Relaxed structures: FeCoPt2

Shear strain was applied to FeCoPt2 between [001] and [010]. The strain is the decrease of the right angle between them, in hundredths of a radian. Indices refer to the conventional cell of the ordered crystal (Cmmm). On the tetragonal axes of the simpler crystal in which Fe and Co aren't told apart, [001] is of the type <100> and [010] is of the type <001>. Only the atoms relaxed in the strained cells.

FeCoPt2 (Cmmm), spin-polarized, relaxed in r2SCAN:
{"group": "Cmmm", "cell": {"a": 5.418, "b": 29.775, "c": 2.707}, "sites": [["Co", "4i", 0, 0.2494, 0], ["Co", "4i", 0, 0.3746, 0], ["Fe", "2a", 0, 0, 0], ["Fe", "2b", 0, 0.5, 0], ["Fe", "4i", 0, 0.1256, 0], ["Pt", "8q", 0.2486, 0.3122, 0.5], ["Pt", "8q", 0.2487, 0.4366, 0.5]]}

FeCoPt2 (Cmmm), +1.5% shear strain between [001] and [010], spin-polarized, relaxed in r2SCAN:
{"group": "C2/m", "cell": {"a": 29.776, "b": 5.418, "c": 2.708, "beta": 90.86}, "sites": [["Co", "4i", 0.1254, 0.5, 0.0005], ["Co", "4i", 0.2494, 0, 0.9996], ["Fe", "2a", 0, 0, 0], ["Fe", "2b", 0, 0.5, 0], ["Fe", "4i", 0.1256, 0, 0.0003], ["Pt", "8j", 0.0634, 0.2513, 0.4985], ["Pt", "8j", 0.1878, 0.2514, 0.5008]]}

FeCoPt2 (Cmmm), +1.5% shear strain between [001] and [010], spin-polarized, relaxed in PBEsol:
{"group": "C2/m", "cell": {"a": 29.491, "b": 5.354, "c": 2.678, "beta": 90.86}, "sites": [["Co", "4i", 0.1257, 0.5, 0.9996], ["Co", "4i", 0.2495, 0, 0.0003], ["Fe", "2a", 0, 0, 0], ["Fe", "2b", 0, 0.5, 0], ["Fe", "4i", 0.1256, 0, 0.9996], ["Pt", "8j", 0.0634, 0.2514, 0.4987], ["Pt", "8j", 0.1882, 0.2513, 0.4991]]}

FeCoPt2 (Cmmm), +3% shear strain between [001] and [010], spin-polarized, relaxed in r2SCAN:
{"group": "C2/m", "cell": {"a": 29.778, "b": 5.418, "c": 2.708, "beta": 91.72}, "sites": [["Co", "4i", 0.1254, 0.5, 0.0011], ["Co", "4i", 0.2494, 0, 0.9996], ["Fe", "2a", 0, 0, 0], ["Fe", "2b", 0, 0.5, 0], ["Fe", "4i", 0.1256, 0, 0.0004], ["Pt", "8j", 0.0634, 0.2513, 0.497], ["Pt", "8j", 0.1878, 0.2513, 0.5015]]}

FeCoPt2 (Cmmm), +3% shear strain between [001] and [010], spin-polarized, relaxed in PBEsol:
{"group": "C2/m", "cell": {"a": 29.494, "b": 5.354, "c": 2.678, "beta": 91.72}, "sites": [["Co", "4i", 0.1257, 0.5, 0.9991], ["Co", "4i", 0.2494, 0, 0.0007], ["Fe", "2a", 0, 0, 0], ["Fe", "2b", 0, 0.5, 0], ["Fe", "4i", 0.1256, 0, 0.9992], ["Pt", "8j", 0.0634, 0.2514, 0.4972], ["Pt", "8j", 0.1882, 0.2513, 0.498]]}

FeCoPt2 (Cmmm), +4.5% shear strain between [001] and [010], spin-polarized, relaxed in r2SCAN:
{"group": "C2/m", "cell": {"a": 29.782, "b": 5.418, "c": 2.708, "beta": 92.58}, "sites": [["Co", "4i", 0.1254, 0.5, 0.0015], ["Co", "4i", 0.2495, 0, 0.9997], ["Fe", "2a", 0, 0, 0], ["Fe", "2b", 0, 0.5, 0], ["Fe", "4i", 0.1256, 0, 0.0004], ["Pt", "8j", 0.0634, 0.2513, 0.4956], ["Pt", "8j", 0.1878, 0.2513, 0.5019]]}

FeCoPt2 (Cmmm), +4.5% shear strain between [001] and [010], spin-polarized, relaxed in PBEsol:
{"group": "C2/m", "cell": {"a": 29.498, "b": 5.354, "c": 2.678, "beta": 92.58}, "sites": [["Co", "4i", 0.1257, 0.5, 0.9987], ["Co", "4i", 0.2494, 0, 0.001], ["Fe", "2a", 0, 0, 0], ["Fe", "2b", 0, 0.5, 0], ["Fe", "4i", 0.1257, 0, 0.9987], ["Pt", "8j", 0.0634, 0.2514, 0.4957], ["Pt", "8j", 0.1882, 0.2513, 0.497]]}
